Relaxed structures: Ru3Ir

Films of Ru3Ir with (100) faces were cut to different thicknesses. Each has the bulk's composition, and bare surfaces. Indices refer to the conventional cell of the ordered crystal (Imm2). On the hexagonal axes of the simpler crystal in which Ru and Ir aren't told apart, (100) is of the type {11-20}. The in-plane lattice was held at the bulk's, and all atoms relaxed.

Ru3Ir (Imm2), relaxed in r2SCAN (VASP):
{"group": "Imm2", "cell": {"a": 2.717, "b": 8.589, "c": 4.705}, "sites": [["Ir", "2b", 0, 0.5, 0.3333], ["Ru", "2a", 0, 0, 0.3336], ["Ru", "4d", 0, 0.2505, 0.6666]]}

The (100) surface of Ru3Ir (Imm2), 4.1 Å film, relaxed in r2SCAN (VASP):
12
Lattice="8.5894 0 0 0 4.7055 0 0 0 15.701" pbc="T T F"
Ru 4.295 0.58 6.638
Ir 0 0.672 6.577
Ru 2.172 4.084 6.618
Ru 6.417 4.084 6.618
Ru 2.082 1.721 7.85
Ru 6.507 1.721 7.85
Ir 4.295 2.895 7.85
Ru 0 3.055 7.85
Ru 4.295 0.58 9.063
Ir 0 0.672 9.124
Ru 2.172 4.084 9.083
Ru 6.417 4.084 9.083

The (100) surface of Ru3Ir (Imm2), 4.1 Å film, relaxed in PBEsol (Quantum ESPRESSO):
12
Lattice="8.5429 0 0 0 4.6749 0 0 0 15.701" pbc="T T F"
Ru 4.271 0.591 6.643
Ir 0 0.672 6.581
Ru 2.157 4.049 6.628
Ru 6.386 4.049 6.628
Ru 2.079 1.698 7.85
Ru 6.464 1.698 7.85
Ir 4.271 2.898 7.85
Ru 0 3.034 7.85
Ru 4.271 0.591 9.058
Ir 0 0.672 9.12
Ru 2.157 4.049 9.073
Ru 6.386 4.049 9.073

The (100) surface of Ru3Ir (Imm2), 5.4 Å film, relaxed in r2SCAN (VASP):
16
Lattice="8.5894 0 0 0 4.7055 0 0 0 17.0515" pbc="T T F"
Ir 0 0.663 6.601
Ru 2.171 4.062 6.625
Ru 6.419 4.062 6.625
Ru 4.295 0.67 6.651
Ru 2.118 1.656 7.849
Ru 6.471 1.656 7.849
Ru 0 3.038 7.832
Ir 4.295 3.015 7.819
Ir 0 0.662 9.233
Ru 4.295 0.685 9.219
Ru 2.176 4.009 9.203
Ru 6.413 4.009 9.203
Ru 2.124 1.709 10.426
Ru 6.466 1.709 10.426
Ru 0 3.023 10.401
Ir 4.295 3.016 10.45

The (100) surface of Ru3Ir (Imm2), 6.8 Å film, relaxed in r2SCAN (VASP):
20
Lattice="8.5894 0 0 0 4.7055 0 0 0 18.402" pbc="T T F"
Ir 0 0.743 6.611
Ru 4.295 0.69 6.626
Ru 2.163 4 6.614
Ru 6.426 4 6.614
Ru 2.134 1.646 7.83
Ru 6.455 1.646 7.83
Ir 4.295 3.033 7.821
Ru 0 3.089 7.828
Ru 4.295 0.721 9.201
Ir 0 0.772 9.201
Ru 2.167 3.935 9.201
Ru 6.422 3.935 9.201
Ru 2.134 1.646 10.572
Ru 6.455 1.646 10.572
Ir 4.295 3.033 10.581
Ru 0 3.089 10.574
Ir 0 0.743 11.791
Ru 4.295 0.69 11.776
Ru 2.163 4 11.788
Ru 6.426 4 11.788

The (100) surface of Ru3Ir (Imm2), 6.8 Å film, relaxed in PBEsol (Quantum ESPRESSO):
20
Lattice="8.5429 0 0 0 4.6749 0 0 0 18.402" pbc="T T F"
Ir 0 0.741 6.625
Ru 4.271 0.706 6.636
Ru 2.146 3.959 6.628
Ru 6.397 3.959 6.628
Ru 2.129 1.626 7.842
Ru 6.414 1.626 7.842
Ir 4.271 3.033 7.832
Ru 0 3.07 7.841
Ru 4.271 0.73 9.201
Ir 0 0.767 9.201
Ru 2.15 3.908 9.201
Ru 6.392 3.908 9.201
Ru 2.129 1.626 10.56
Ru 6.414 1.626 10.56
Ir 4.271 3.033 10.57
Ru 0 3.07 10.561
Ir 0 0.741 11.777
Ru 4.271 0.706 11.766
Ru 2.146 3.959 11.774
Ru 6.397 3.959 11.774

The (100) surface of Ru3Ir (Imm2), 8.1 Å film, relaxed in r2SCAN (VASP):
24
Lattice="8.5894 0 0 0 4.7055 0 0 0 19.7525" pbc="T T F"
Ir 0 0.732 6.596
Ru 4.295 0.712 6.62
Ru 2.166 3.99 6.599
Ru 6.423 3.99 6.599
Ru 2.139 1.648 7.826
Ru 6.451 1.648 7.826
Ru 0 3.071 7.825
Ir 4.295 3.037 7.861
Ir 0 0.763 9.179
Ru 4.295 0.76 9.183
Ru 2.15 3.942 9.186
Ru 6.439 3.942 9.186
Ru 2.145 1.589 10.566
Ru 6.445 1.589 10.566
Ru 0 3.112 10.569
Ir 4.295 3.115 10.574
Ir 0 0.684 11.892
Ru 4.295 0.719 11.928
Ru 2.156 4.001 11.926
Ru 6.433 4.001 11.926
Ru 0 3.064 13.132
Ru 2.129 1.637 13.153
Ru 6.461 1.637 13.153
Ir 4.295 3.085 13.157
